Cs2InBiI6 (R3)

This crystal was derived from K2InBiI6 (R3) by replacing K by Cs.

Structure relaxed by PBEsol in the program GPAW. Also run on that structure: mBEEF (VASP) and the hybrid LC-ωPBE (VASP). Relaxed separately: the hybrid HSE06 (our DFT code).

Computing times, on virtual CPUs of a shared AMD EPYC server
Method | k-points | One run
PBEsol (GPAW) | 4×4×4 | not given
r2SCAN (our DFT code) | 4×4×4 | 56 s on 1 CPU
mBEEF (VASP) | 4×4×4 | not given
LC-ωPBE (VASP) | 2×2×2 | not given
HSE06 (our DFT code) | 2×2×2 | 53 s on 2 CPUs
One run is the wall time to compute the 10-atom cell from scratch, at fixed geometry with those k-points, plus any analysis of its bands, orbitals and charges, which differs between methods. Semilocal runs correct the energies, forces and stresses of HSE06 (our DFT code) for a coarse k-mesh, and a single run's time leaves them out.

Spin-orbit coupling is left out of the properties listed below, though the crystal holds Bi and I. The formation energy's elemental references include the I2 molecule. mBEEF is a meta-GGA that was fitted to molecules, solids and adsorption together. mBEEF typically makes a semiconductor's gap 0.5 eV too narrow. LC-ωPBE is a long-range-corrected hybrid that was made for molecules, and leaves out a solid's screening. LC-ωPBE typically makes a semiconductor's gap 4.5 eV too wide. The HSE06 k-mesh is coarse, which can put its gap about 0.05 eV off.

The crystal is trigonal (R3). Its primitive cell in POSCAR format:
Cs2InBiI6
1.0
4.408 2.545 6.9851
-4.408 2.545 6.9851
0 -5.0899 6.9851
Cs In I Bi
2 1 6 1
Direct
0.0368 0.0368 0.0368
0.5374 0.5374 0.5374
0.7961 0.7961 0.7961
0.996 0.1065 0.5411
0.1065 0.5411 0.996
0.5411 0.996 0.1065
0.4858 0.0595 0.5981
0.0595 0.5981 0.4858
0.5981 0.4858 0.0595
0.2966 0.2966 0.2966

In has 6 I at 3.18 to 3.19 Å; Bi has 6 I at 3.07 Å.

At 0 K, PBEsol in our DFT code finds a vibration that is very soft or unstable. LDA in our DFT code and r2SCAN in our DFT code relax the crystal into a higher symmetry, or very nearly so.

Property | Method and value
Band gap (eV) | PBEsol gives 0.39, HSE06 gives 1.31, mBEEF gives 0.52, LC-ωPBE gives 6.40
Formation energy (eV/atom) | PBEsol gives −1.110, HSE06 gives −1.098
Volume per atom (Å³) | PBEsol gives 47.02, HSE06 gives 50.22
Harmonic-mean electron mass (m_e) | PBEsol gives 0.112, HSE06 gives 0.196, mBEEF gives 0.125
Harmonic-mean hole mass (m_e) | PBEsol gives 0.05, HSE06 gives 0.13, mBEEF gives 0.06

In PBEsol the gap is direct; the valence edge is mainly I p and In s.